Relaxed structures: La2CuO4

A uniaxial stress strained La2CuO4 along [001]. Positive strain is tensile. The atoms and the rest of the lattice relaxed, so that the only stress is the imposed one.

La2CuO4 (I4/mmm), -1% uniaxial strain along [001], relaxed in r2SCAN (VASP):
{"group": "I4/mmm", "cell": {"a": 3.794, "c": 13.039}, "sites": [["Cu", "2a", 0, 0, 0], ["La", "4e", 0, 0, 0.3615], ["O", "4c", 0, 0.5, 0], ["O", "4e", 0, 0, 0.1846]]}

La2CuO4 (I4/mmm), -1% uniaxial strain along [001], relaxed in PBEsol (VASP):
{"group": "I4/mmm", "cell": {"a": 3.77, "c": 12.919}, "sites": [["Cu", "2a", 0, 0, 0], ["La", "4e", 0, 0, 0.3617], ["O", "4c", 0, 0.5, 0], ["O", "4e", 0, 0, 0.1843]]}

La2CuO4 (I4/mmm), +1% uniaxial strain along [001], relaxed in r2SCAN (VASP):
{"group": "I4/mmm", "cell": {"a": 3.772, "c": 13.302}, "sites": [["Cu", "2a", 0, 0, 0], ["La", "4e", 0, 0, 0.3612], ["O", "4c", 0, 0.5, 0], ["O", "4e", 0, 0, 0.1852]]}

La2CuO4 (I4/mmm), +1% uniaxial strain along [001], relaxed in PBEsol (VASP):
{"group": "I4/mmm", "cell": {"a": 3.747, "c": 13.18}, "sites": [["Cu", "2a", 0, 0, 0], ["La", "4e", 0, 0, 0.3614], ["O", "4c", 0, 0.5, 0], ["O", "4e", 0, 0, 0.185]]}

La2CuO4 (I4/mmm), +2% uniaxial strain along [001], relaxed in r2SCAN (VASP):
{"group": "I4/mmm", "cell": {"a": 3.762, "c": 13.434}, "sites": [["Cu", "2a", 0, 0, 0], ["La", "4e", 0, 0, 0.361], ["O", "4c", 0, 0.5, 0], ["O", "4e", 0, 0, 0.1854]]}

La2CuO4 (I4/mmm), +2% uniaxial strain along [001], relaxed in PBEsol (VASP):
{"group": "I4/mmm", "cell": {"a": 3.737, "c": 13.31}, "sites": [["Cu", "2a", 0, 0, 0], ["La", "4e", 0, 0, 0.3612], ["O", "4c", 0, 0.5, 0], ["O", "4e", 0, 0, 0.1853]]}

La2CuO4 (I4/mmm), +2% uniaxial strain along [001], other dimensions held, relaxed in r2SCAN (VASP):
{"group": "I4/mmm", "cell": {"a": 3.782, "c": 13.434}, "sites": [["Cu", "2a", 0, 0, 0], ["La", "4e", 0, 0, 0.361], ["O", "4c", 0, 0.5, 0], ["O", "4e", 0, 0, 0.1857]]}

La2CuO4 (I4/mmm), +2% uniaxial strain along [001], other dimensions held, relaxed in PBEsol (VASP):
{"group": "I4/mmm", "cell": {"a": 3.758, "c": 13.31}, "sites": [["Cu", "2a", 0, 0, 0], ["La", "4e", 0, 0, 0.3612], ["O", "4c", 0, 0.5, 0], ["O", "4e", 0, 0, 0.1855]]}
